Computed properties of SrRh2Bi2 (P21/m)

The starting structure is a calculated one from the Alexandria database (agm002189589).

How was it computed?
We optimised the atoms and lattice with plane-wave r2SCAN in VASP, keeping the symmetry. We then ran rev-vdW-DF2 (VASP) on the result. For comparison we relaxed it with PBEsol (GPAW) and the machine-learned potential PET-OMAD-S.

Computing times, on virtual CPUs of a shared Intel Xeon server
Method | k-points | One run
r2SCAN (VASP) | 7×7×3 | not given
r2SCAN (GPAW) | 7×7×3 | 5.3 min on 8 CPUs
PBEsol (GPAW) | 7×7×3 | 1.8 min on 6 CPUs
rev-vdW-DF2 (VASP) | 7×7×3 | not given
MS0 (VASP) | 7×7×3 | not given
PET-OMAD-S | n/a | under 1 s on 1 CPU
One run is the wall time to compute the 10-atom cell from scratch, at fixed geometry with those k-points, plus any analysis of its bands, orbitals and charges, which differs between methods.

The density of states is a broadened average over interpolated bands, and can be 20% or more from the value at the Fermi level itself.

Where are the atoms?
Monoclinic, P21/m (No. 11), with a = 4.861 Å, b = 4.787 Å, c = 10.432 Å, β = 92.1°
Sr 2e (0.238, 3/4, 0.2439)
Rh 2e (0.737, 1/4, 0.3750), 2e (0.190, 1/4, 0.9948)
Bi 2e (0.710, 1/4, 0.1170), 2e (0.247, 1/4, 0.4990)

What does the calculation predict?
Formation energy (eV/atom): r2SCAN gives −0.473, PBEsol gives −0.425, PET-OMAD-S gives −0.431
Volume per atom (Å³): r2SCAN gives 24.26, PBEsol gives 23.76, PET-OMAD-S gives 23.64
Density of states at E_F (states/eV per atom): r2SCAN gives 0.58, PBEsol gives 0.62, rev-vdW-DF2 gives 0.64

It has no band gap in r2SCAN, and the states at the Fermi level are mainly Rh d.

What is known of its stability?
At 0 K, PET-OMAD-S finds a vibration that is very soft or unstable.